Relaxed structures: Nb3Mo3PtAl

A uniaxial stress strained Nb3Mo3PtAl along [0001]. Positive strain is tensile. Indices refer to the conventional cell of the ordered crystal (R3). On the cubic axes of the simpler crystal in which Nb and Mo aren't told apart, [0001] is of the type <111>. The atoms and the rest of the lattice relaxed, so that the only stress is the imposed one.

Nb3Mo3PtAl (R3), -2% uniaxial strain along [0001], relaxed in PBE (VASP):
{"group": "R3", "cell": {"a": 7.257, "c": 8.602}, "sites": [["Al", "3a", 0, 0, 0.5027], ["Mo", "9b", 0.0861, 0.4123, 0.417], ["Nb", "9b", 0.0779, 0.6681, 0.9152], ["Pt", "3a", 0, 0, 0.0005]]}

Nb3Mo3PtAl (R3), -1% uniaxial strain along [0001], relaxed in PBE (VASP):
{"group": "R3", "cell": {"a": 7.231, "c": 8.69}, "sites": [["Al", "3a", 0, 0, 0.5024], ["Mo", "9b", 0.0871, 0.4133, 0.417], ["Nb", "9b", 0.0783, 0.6681, 0.9153], ["Pt", "3a", 0, 0, 0.0008]]}

Nb3Mo3PtAl (R3), +1% uniaxial strain along [0001], relaxed in PBE (VASP):
{"group": "R3", "cell": {"a": 7.18, "c": 8.866}, "sites": [["Al", "3a", 0, 0, 0.4984], ["Mo", "9b", 0.0069, 0.251, 0.2499], ["Nb", "9b", 0.0017, 0.7463, 0.751], ["Pt", "3a", 0, 0, 0.9987]]}

Nb3Mo3PtAl (R3), +2% uniaxial strain along [0001], relaxed in PBE (VASP):
{"group": "R3", "cell": {"a": 7.154, "c": 8.953}, "sites": [["Al", "3a", 0, 0, 0.4989], ["Mo", "9b", 0.0066, 0.2495, 0.2502], ["Nb", "9b", 0.0019, 0.7471, 0.7507], ["Pt", "3a", 0, 0, 0.9985]]}

Nb3Mo3PtAl (R3), +2% uniaxial strain along [0001], other dimensions held, relaxed in PBE (VASP):
{"group": "R3", "cell": {"a": 7.205, "c": 8.953}, "sites": [["Al", "3a", 0, 0, 0.4987], ["Mo", "9b", 0.007, 0.2501, 0.2501], ["Nb", "9b", 0.002, 0.7465, 0.7509], ["Pt", "3a", 0, 0, 0.9984]]}
